Magnetic moments of Tm2Fe12Co5 (R-3m)

The starting structure is that of Ce2Fe12Co5 (R-3m), with Ce replaced by Tm.

VASP relaxed the atoms and the lattice in PBE, with PBE PAW potentials (Fe_pv, Co, Tm_3), a 520 eV cutoff, Gaussian smearing of 0.1 eV and 4×4×4 k-points along the computed cell's own vectors. The spins are collinear and spin–orbit coupling is left out, so no moment has an orbital part. An atom's moment is the part within a sphere round it, so the atoms' moments needn't add up to the cell's. In a test, such moments on V to Ni lay typically 0.2 to 0.4 μB from measured ordered moments.

Computing times, on virtual CPUs of a shared server
Method | k-points | Work | Runs | Total CPU time
PBE (VASP) | 4×4×4 | 1 cell of 19 atoms, relaxed | 2 | 47 min
A total includes any relaxation, mostly from another method's geometry, and further runs for band edges, spin states, other properties or references, whose cells and meshes can differ.

The 4f electrons of Tm are frozen in the core, as in Tm³⁺, so no computed moment includes theirs. By Hund's rules the free ion has 7 μB, from spin and orbit together, and a crystal's field can lower that. The PBE formation energy is against the pure elements, each relaxed by the same method, and has no fitted corrections. In a test on known compounds, such values lay typically 0.05 eV per atom from measured enthalpies, and over 0.18 in one case of ten. It doesn't show whether the crystal is stable against other compounds.

The crystal is trigonal, R-3m (No. 166, hexagonal axes), with a = 8.374 Å, c = 12.357 Å. These and the sites are of the conventional cell, and the computed one has 19 atoms.

Element | Site | Position | Spin moment in PBE, without the 4f electrons of Tm (μB)
Fe | 18f | 0, 0.3003, 0 | 2.49
Fe | 18h | 0.5023, 0.0045, 0.1588 | 2.41
Co | 9d | 0, 1/2, 1/2 | 1.49
Co | 6c | 0, 0, 0.0929 | 1.72
Tm | 6c | 0, 0, 0.3437 | −0.47

Property | Method and value
Net spin moment of the 19-atom cell, without the 4f electrons of Tm | PBE gives 35.87 μB
Formation energy | PBE gives −0.054 eV/atom
Volume | PBE gives 13.16 Å³ per atom

In PBE the state given has antiparallel spins that don't cancel, and no gap or one of under 0.1 eV. Its spins started with sizes of 3 μB on Fe and 2.5 μB on Co. The crystal was relaxed from a start with parallel spins. No other order was tried, so the true one is left open. The relaxation kept the symmetry of the atoms and their starting spins. Any distortions of under 0.02 Å were then averaged out.